Relaxed structures: Sn3Si3CGe5

In Sn3Si3CGe5, one Ge atom in 15 (site 3 of 5) was replaced by P or Sb. All runs used one cell of 36 atoms, in which the atoms and the lattice relaxed.

Sn3Si3CGe5 (P3m1), relaxed in PBEsol (GPAW):
{"group": "P3m1", "cell": {"a": 3.988, "c": 19.767}, "sites": [["C", "1a", 0, 0, 0.1224], ["Ge", "1a", 0, 0, 0.6354], ["Ge", "1b", "1/3", "2/3", 0.4476], ["Ge", "1b", "1/3", "2/3", 0.9567], ["Ge", "1c", "2/3", "1/3", 0.2873], ["Ge", "1c", "2/3", "1/3", 0.7967], ["Si", "1b", "1/3", "2/3", 0.3266], ["Si", "1b", "1/3", "2/3", 0.8362], ["Si", "1c", "2/3", "1/3", 0.6747], ["Sn", "1a", 0, 0, 0.0116], ["Sn", "1a", 0, 0, 0.5021], ["Sn", "1c", "2/3", "1/3", 0.1526]]}

P substituting for Ge (site 3 of 5) in Sn3Si3CGe5 (P3m1), 1 in 15, relaxed in PBEsol (GPAW):
{"group": "P31m", "cell": {"a": 6.902, "c": 19.712}, "sites": [["C", "1a", 0, 0, 0.1223], ["C", "2b", "1/3", "2/3", 0.1227], ["Ge", "2b", "1/3", "2/3", 0.6348], ["Ge", "3c", 0, 0.3303, 0.7963], ["Ge", "3c", 0, 0.3343, 0.2877], ["Ge", "3c", 0, 0.6658, 0.9563], ["Ge", "3c", 0, 0.6665, 0.4486], ["P", "1a", 0, 0, 0.6368], ["Si", "3c", 0, 0.3252, 0.6743], ["Si", "3c", 0, 0.6651, 0.8355], ["Si", "3c", 0, 0.6685, 0.327], ["Sn", "1a", 0, 0, 0.0111], ["Sn", "1a", 0, 0, 0.5033], ["Sn", "2b", "1/3", "2/3", 0.0117], ["Sn", "2b", "1/3", "2/3", 0.502], ["Sn", "3c", 0, 0.3338, 0.1524]]}

Sb substituting for Ge (site 3 of 5) in Sn3Si3CGe5 (P3m1), 1 in 15, relaxed in PBEsol (GPAW):
{"group": "P31m", "cell": {"a": 6.955, "c": 19.817}, "sites": [["C", "1a", 0, 0, 0.1225], ["C", "2b", "1/3", "2/3", 0.1226], ["Ge", "2b", "1/3", "2/3", 0.6349], ["Ge", "3c", 0, 0.3324, 0.2862], ["Ge", "3c", 0, 0.3339, 0.7999], ["Ge", "3c", 0, 0.6587, 0.4458], ["Ge", "3c", 0, 0.6671, 0.9582], ["Sb", "1a", 0, 0, 0.6337], ["Si", "3c", 0, 0.3526, 0.6787], ["Si", "3c", 0, 0.6652, 0.3247], ["Si", "3c", 0, 0.6668, 0.8379], ["Sn", "1a", 0, 0, 0.0121], ["Sn", "1a", 0, 0, 0.4906], ["Sn", "2b", "1/3", "2/3", 0.012], ["Sn", "2b", "1/3", "2/3", 0.5016], ["Sn", "3c", 0, 0.3329, 0.1515]]}
